Relaxed structures: HfZrAu2

In HfZrAu2, every Au atom was replaced by Zn or Pd. Each began in the structure of HfZrAu2, and the atoms and the lattice relaxed within its symmetry.

HfZrAu2 (Pmmm), relaxed in r2SCAN (our DFT code):
{"group": "Pmmm", "cell": {"a": 3.082, "b": 3.989, "c": 6.291}, "sites": [["Au", "2t", 0.5, 0.5, 0.2439], ["Hf", "1a", 0, 0, 0], ["Zr", "1c", 0, 0, 0.5]]}

HfZrAu2 (Pmmm), relaxed in SCAN+rVV10 (VASP):
{"group": "Pmmm", "cell": {"a": 3.098, "b": 3.878, "c": 6.23}, "sites": [["Au", "2t", 0.5, 0.5, 0.2414], ["Hf", "1a", 0, 0, 0], ["Zr", "1c", 0, 0, 0.5]]}

HfZrAu2 (Pmmm), relaxed in HSE06 (our DFT code):
{"group": "Pmmm", "cell": {"a": 2.987, "b": 3.994, "c": 6.513}, "sites": [["Au", "2t", 0.5, 0.5, 0.245], ["Hf", "1a", 0, 0, 0], ["Zr", "1c", 0, 0, 0.5]]}

HfZrAu2 (Pmmm), relaxed in HISS (our DFT code):
{"group": "Pmmm", "cell": {"a": 3.068, "b": 4.003, "c": 6.333}, "sites": [["Au", "2t", 0.5, 0.5, 0.2425], ["Hf", "1a", 0, 0, 0], ["Zr", "1c", 0, 0, 0.5]]}

HfZrAu2 (Pmmm), relaxed in LDA (SIESTA):
{"group": "Pmmm", "cell": {"a": 2.985, "b": 3.988, "c": 6.125}, "sites": [["Au", "2t", 0.5, 0.5, 0.2446], ["Hf", "1a", 0, 0, 0], ["Zr", "1c", 0, 0, 0.5]]}

HfZrZn2 (started in P4/mmm), relaxed in SCAN+rVV10 (VASP):
{"group": "Pmmm", "cell": {"a": 3.271, "b": 3.285, "c": 6.565}, "sites": [["Hf", "1a", 0, 0, 0], ["Zn", "2t", 0.5, 0.5, 0.2414], ["Zr", "1c", 0, 0, 0.5]]}

HfZrZn2 (started in P4/mmm), relaxed in HSE06 (our DFT code):
{"group": "Pmmm", "cell": {"a": 3.317, "b": 3.322, "c": 6.621}, "sites": [["Hf", "1a", 0, 0, 0], ["Zn", "2t", 0.5, 0.5, 0.2447], ["Zr", "1c", 0, 0, 0.5]]}

HfZrZn2 (P4/mmm), relaxed in HISS (our DFT code):
{"group": "P4/mmm", "cell": {"a": 3.312, "c": 6.61}, "sites": [["Hf", "1a", 0, 0, 0], ["Zn", "2h", 0.5, 0.5, 0.2442], ["Zr", "1b", 0, 0, 0.5]]}

HfZrZn2 (started in P4/mmm), relaxed in LDA (SIESTA):
{"group": "Pmmm", "cell": {"a": 3.213, "b": 3.219, "c": 6.48}, "sites": [["Hf", "1a", 0, 0, 0], ["Zn", "2t", 0.5, 0.5, 0.24], ["Zr", "1c", 0, 0, 0.5]]}

HfZrPd2 (Pmmm), relaxed in r2SCAN (our DFT code):
{"group": "Pmmm", "cell": {"a": 3.148, "b": 3.312, "c": 7.069}, "sites": [["Hf", "1a", 0, 0, 0], ["Pd", "2t", 0.5, 0.5, 0.2239], ["Zr", "1c", 0, 0, 0.5]]}

HfZrPd2 (Pmmm), relaxed in SCAN+rVV10 (VASP):
{"group": "Pmmm", "cell": {"a": 3.111, "b": 3.295, "c": 7.013}, "sites": [["Hf", "1a", 0, 0, 0], ["Pd", "2t", 0.5, 0.5, 0.2211], ["Zr", "1c", 0, 0, 0.5]]}

HfZrPd2 (Pmmm), relaxed in HSE06 (our DFT code):
{"group": "Pmmm", "cell": {"a": 3.131, "b": 3.37, "c": 7.021}, "sites": [["Hf", "1a", 0, 0, 0], ["Pd", "2t", 0.5, 0.5, 0.2226], ["Zr", "1c", 0, 0, 0.5]]}

HfZrPd2 (Pmmm), relaxed in HISS (our DFT code):
{"group": "Pmmm", "cell": {"a": 3.136, "b": 3.36, "c": 7.032}, "sites": [["Hf", "1a", 0, 0, 0], ["Pd", "2t", 0.5, 0.5, 0.2211], ["Zr", "1c", 0, 0, 0.5]]}

HfZrPd2 (Pmmm), relaxed in LDA (SIESTA):
{"group": "Pmmm", "cell": {"a": 3.095, "b": 3.244, "c": 6.935}, "sites": [["Hf", "1a", 0, 0, 0], ["Pd", "2t", 0.5, 0.5, 0.2274], ["Zr", "1c", 0, 0, 0.5]]}

HfZrPd2 (Pmmm), held on the lattice of HfZrAu2, relaxed in PBEsol (our DFT code):
{"group": "Pmmm", "cell": {"a": 3.027, "b": 3.999, "c": 6.209}, "sites": [["Hf", "1a", 0, 0, 0], ["Pd", "2t", 0.5, 0.5, 0.2423], ["Zr", "1c", 0, 0, 0.5]]}

HfZrPd2 (Pmmm), held on the lattice of HfZrAu2, relaxed in r2SCAN (our DFT code):
{"group": "Pmmm", "cell": {"a": 3.083, "b": 3.989, "c": 6.29}, "sites": [["Hf", "1a", 0, 0, 0], ["Pd", "2t", 0.5, 0.5, 0.2398], ["Zr", "1c", 0, 0, 0.5]]}

HfZrPd2 (Pmmm), held on the lattice of HfZrAu2, relaxed in SCAN+rVV10 (VASP):
{"group": "Pmmm", "cell": {"a": 3.098, "b": 3.878, "c": 6.23}, "sites": [["Hf", "1a", 0, 0, 0], ["Pd", "2t", 0.5, 0.5, 0.2385], ["Zr", "1c", 0, 0, 0.5]]}

HfZrPd2 (Pmmm), held on the lattice of HfZrAu2, relaxed in HSE06 (our DFT code):
{"group": "Pmmm", "cell": {"a": 2.989, "b": 3.993, "c": 6.51}, "sites": [["Hf", "1a", 0, 0, 0], ["Pd", "2t", 0.5, 0.5, 0.2398], ["Zr", "1c", 0, 0, 0.5]]}

HfZrPd2 (Pmmm), held on the lattice of HfZrAu2, relaxed in HISS (our DFT code):
{"group": "Pmmm", "cell": {"a": 3.063, "b": 4.008, "c": 6.333}, "sites": [["Hf", "1a", 0, 0, 0], ["Pd", "2t", 0.5, 0.5, 0.2401], ["Zr", "1c", 0, 0, 0.5]]}

HfZrPd2 (Pmmm), held on the lattice of HfZrAu2, relaxed in LDA (SIESTA):
{"group": "Pmmm", "cell": {"a": 2.988, "b": 3.987, "c": 6.123}, "sites": [["Hf", "1a", 0, 0, 0], ["Pd", "2t", 0.5, 0.5, 0.2409], ["Zr", "1c", 0, 0, 0.5]]}
